Relaxed structures: Ga2PAs

The amount of Si in strained Ga2PAs was varied, by putting it in place of one Ga atom in cells of 32, 16 and 8 atoms. In each cell the atoms and the lattice normal to the strained plane relaxed.

Ga2PAs (P-4m2), under +1% of biaxial strain in the (001) plane, relaxed in PBEsol (VASP):
{"group": "P-4m2", "cell": {"a": 3.962, "c": 5.495}, "sites": [["As", "1a", 0, 0, 0], ["Ga", "2g", 0, 0.5, 0.2591], ["P", "1c", 0.5, 0.5, 0.5]]}

Ga2PAs (P-4m2), under +1% of biaxial strain in the (001) plane, relaxed in LDA (GPAW):
{"group": "P-4m2", "cell": {"a": 3.962, "c": 5.463}, "sites": [["As", "1a", 0, 0, 0], ["Ga", "2g", 0, 0.5, 0.2581], ["P", "1c", 0.5, 0.5, 0.5]]}

Si substituting for Ga in Ga2PAs (P-4m2), under +1% of biaxial strain in the (001) plane, 6.25% Si, relaxed in PBEsol (VASP):
{"group": "Fmm2", "cell": {"a": 15.847, "b": 15.847, "c": 10.972}, "sites": [["As", "8d", 0.1225, 0, 0.3782], ["As", "8d", 0.1257, 0, 0.8758], ["As", "16e", 0.1248, 0.249, 0.874], ["Ga", "4a", 0, 0, 0.0052], ["Ga", "8b", 0.25, 0.25, 0.0046], ["Ga", "8c", 0, 0.2497, 0.5031], ["Ga", "8d", 0.25, 0, 0.5074], ["Ga", "16e", 0.1234, 0.126, 0.2456], ["Ga", "16e", 0.1259, 0.1235, 0.7444], ["P", "8c", 0, 0.1215, 0.6214], ["P", "8c", 0, 0.1256, 0.1241], ["P", "16e", 0.249, 0.1249, 0.126], ["Si", "4a", 0, 0, 0.5056]]}

Si substituting for Ga in Ga2PAs (P-4m2), under +1% of biaxial strain in the (001) plane, 6.25% Si, relaxed in LDA (GPAW):
{"group": "Fmm2", "cell": {"a": 15.847, "b": 15.847, "c": 10.896}, "sites": [["As", "8d", 0.1222, 0, 0.3785], ["As", "8d", 0.1257, 0, 0.8757], ["As", "16e", 0.1248, 0.249, 0.874], ["Ga", "4a", 0, 0, 0.0047], ["Ga", "8b", 0.25, 0.25, 0.0041], ["Ga", "8c", 0, 0.2497, 0.5028], ["Ga", "8d", 0.2499, 0, 0.5067], ["Ga", "16e", 0.1234, 0.1259, 0.2463], ["Ga", "16e", 0.1257, 0.1235, 0.7448], ["P", "8c", 0, 0.1212, 0.6209], ["P", "8c", 0, 0.1256, 0.124], ["P", "16e", 0.249, 0.1249, 0.126], ["Si", "4a", 0, 0, 0.5056]]}

Si substituting for Ga in Ga2PAs (P-4m2), under +1% of biaxial strain in the (001) plane, 12.5% Si, relaxed in PBEsol (VASP):
16
Lattice="-3.9618 -3.9618 5.4651 3.9618 -3.9618 -5.4651 3.9618 3.9618 5.4651" pbc="T T T"
P 1.981 -5.905 -2.709
P 1.981 -2.018 -2.709
P 5.943 -1.977 -2.724
Si 1.981 -3.962 -1.444
As 0.025 -3.962 -0.014
As 3.936 -3.962 -0.014
Ga 0.017 -5.966 1.425
Ga 0.017 -1.958 1.425
Ga 3.944 -1.958 1.425
P 1.981 -1.985 2.741
Ga -1.981 -3.962 4.045
Ga 1.981 -3.962 4.047
Ga 1.981 0 4.022
As -0.001 -3.962 5.459
Ga -0.017 -2.004 6.89
As 0.001 0 10.924

Si substituting for Ga in Ga2PAs (P-4m2), under +1% of biaxial strain in the (001) plane, 12.5% Si, relaxed in LDA (GPAW):
16
Lattice="-3.9618 -3.9618 5.4272 3.9618 -3.9618 -5.4272 3.9618 3.9618 5.4272" pbc="T T T"
P 1.981 -5.897 -2.687
P 1.981 -2.026 -2.687
P 5.943 -1.979 -2.705
Si 1.981 -3.962 -1.428
As 0.029 -3.962 -0.014
As 3.933 -3.962 -0.014
Ga 0.017 -5.967 1.409
Ga 0.017 -1.957 1.409
Ga 3.945 -1.957 1.409
P 1.981 -1.983 2.722
Ga -1.981 -3.962 4.02
Ga 1.981 -3.962 4.023
Ga 1.981 0 4.005
As -0.002 -3.962 5.419
Ga -0.017 -2.005 6.836
As 0.002 0 10.846

Si substituting for Ga in Ga2PAs (P-4m2), under +1% of biaxial strain in the (001) plane, 25% Si, relaxed in PBEsol (VASP):
8
Lattice="3.9618 -3.9618 0 3.9618 3.9618 0 -3.9618 0 5.3228" pbc="T T T"
Ga 3.962 -1.981 1.409
Ga 3.962 1.981 1.409
P 1.981 -2.06 2.697
P 1.981 2.06 2.697
Si -1.981 0 3.913
Ga 1.981 0 3.89
As -3.916 0 5.3
As -0.046 0 5.3

Si substituting for Ga in Ga2PAs (P-4m2), under +1% of biaxial strain in the (001) plane, 25% Si, relaxed in LDA (GPAW):
8
Lattice="3.9618 -3.9618 0 3.9618 3.9618 0 -3.9618 0 5.2638" pbc="T T T"
Ga 3.962 -1.981 1.386
Ga 3.962 1.981 1.386
P 1.981 -2.066 2.672
P 1.981 2.066 2.672
Si -1.981 0 3.873
Ga 1.981 0 3.852
As -3.911 0 5.239
As -0.051 0 5.239
